Relaxed structures: YAl2

Biaxial strain was applied to YAl2 in the (001) plane. Positive strain is tensile. The atoms and the rest of the lattice relaxed, so that the only stress is the imposed one.

YAl2 (Fd-3m), +0.5% biaxial strain in the (001) plane, relaxed in PBEsol (GPAW):
{"group": "I4_1/amd", "origin": 2, "cell": {"a": 5.549, "c": 7.793}, "sites": [["Al", "8c", 0, 0, 0], ["Y", "4b", 0, 0.25, 0.375]]}

YAl2 (Fd-3m), +1% biaxial strain in the (001) plane, relaxed in PBEsol (GPAW):
{"group": "I4_1/amd", "origin": 2, "cell": {"a": 5.576, "c": 7.778}, "sites": [["Al", "8c", 0, 0, 0], ["Y", "4b", 0, 0.25, 0.375]]}

YAl2 (Fd-3m), +1.5% biaxial strain in the (001) plane, relaxed in PBEsol (GPAW):
{"group": "I4_1/amd", "origin": 2, "cell": {"a": 5.604, "c": 7.764}, "sites": [["Al", "8c", 0, 0, 0], ["Y", "4b", 0, 0.25, 0.375]]}

YAl2 (Fd-3m), +1.5% biaxial strain in the (001) plane, other dimensions held, relaxed in PBEsol (GPAW):
{"group": "I4_1/amd", "origin": 2, "cell": {"a": 5.604, "c": 7.808}, "sites": [["Al", "8c", 0, 0, 0], ["Y", "4b", 0, 0.25, 0.375]]}
